Relaxed structures: InGaO3

One point defect at a time was put into InGaO3: Ga vacancy; O interstitial; Cu interstitial. The perfect cell has 40 atoms. Its lattice was held, and the atoms relaxed.

A neutral Ga vacancy in InGaO3 (R-3), 40-atom cell, spin-polarized, relaxed in PBEsol (VASP):
{"group": "R3", "cell": {"a": 10.484, "c": 14.116}, "sites": [["Ga", "3a", 0, 0, 0.3513], ["Ga", "9b", 0.0009, 0.5023, 0.6493], ["Ga", "9b", 0.1642, 0.3345, 0.6853], ["In", "3a", 0, 0, 0.1383], ["In", "3a", 0, 0, 0.8424], ["In", "9b", 0.0019, 0.4984, 0.863], ["In", "9b", 0.0035, 0.5037, 0.1346], ["O", "9b", 0.0116, 0.694, 0.0778], ["O", "9b", 0.0132, 0.1893, 0.0785], ["O", "9b", 0.0141, 0.1692, 0.7504], ["O", "9b", 0.0214, 0.3462, 0.5906], ["O", "9b", 0.0308, 0.8238, 0.5872], ["O", "9b", 0.1545, 0.1422, 0.2559], ["O", "9b", 0.1589, 0.6774, 0.5859], ["O", "9b", 0.1775, 0.0267, 0.4143]]}

A neutral O interstitial in InGaO3 (R-3), 40-atom cell, relaxed in PBEsol (VASP):
41
Lattice="0 -6.0531 -4.7053 -5.2421 3.0266 -4.7053 5.2421 3.0266 -4.7053" pbc="T T T"
In -0.03 -0.063 -12.241
O 1.538 -0.152 -10.557
O -0.914 -1.331 -10.543
O -0.668 1.325 -10.513
Ga -2.653 -1.523 -9.671
Ga 2.618 -1.507 -9.658
Ga 0.084 2.884 -9.605
Ga -0.032 -0.055 -9.206
O -1.948 -2.933 -8.331
O -4.223 -1.429 -8.319
O 1.041 -1.372 -8.303
O -1.772 -0.25 -8.315
O 3.472 -0.196 -8.342
O 0.653 1.552 -8.274
O -1.567 3.124 -8.335
O 0.925 4.242 -8.27
O 3.211 -2.851 -8.178
In -0.02 -2.951 -7.458
In -2.612 1.483 -7.469
In 2.591 1.522 -7.484
In -2.651 -1.563 -6.675
In 2.638 -1.478 -6.602
In -0.013 3.014 -6.629
O 4.441 0.977 -6.225
O -0.895 -4.262 -5.841
O 1.545 -3.126 -5.81
O -0.705 -1.591 -5.832
O -3.434 0.158 -5.777
O 1.782 0.265 -5.8
O -1.062 1.389 -5.816
O -3.307 2.901 -5.844
O 1.91 2.916 -5.8
O 4.234 2.076 -5.224
Ga 0.006 -0.008 -4.998
Ga -0.015 -3.015 -4.47
Ga -2.607 1.488 -4.456
Ga 2.555 1.556 -4.354
O 0.738 -1.37 -3.672
O -1.541 0.09 -3.578
O 0.822 1.366 -3.622
In 0.051 0.109 -2.032

A neutral Cu interstitial in InGaO3 (R-3), 40-atom cell, relaxed in PBEsol (VASP):
{"group": "R-3", "cell": {"a": 10.484, "c": 14.116}, "sites": [["Cu", "3a", 0, 0, 0], ["Ga", "6c", 0, 0, 0.1666], ["Ga", "18f", 0.0001, 0.4979, 0.1487], ["In", "6c", 0, 0, 0.3717], ["In", "18f", 0.0043, 0.5012, 0.3623], ["O", "18f", 0.0103, 0.6518, 0.2453], ["O", "18f", 0.0111, 0.192, 0.577], ["O", "18f", 0.0187, 0.8417, 0.0912], ["O", "18f", 0.019, 0.158, 0.2506]]}
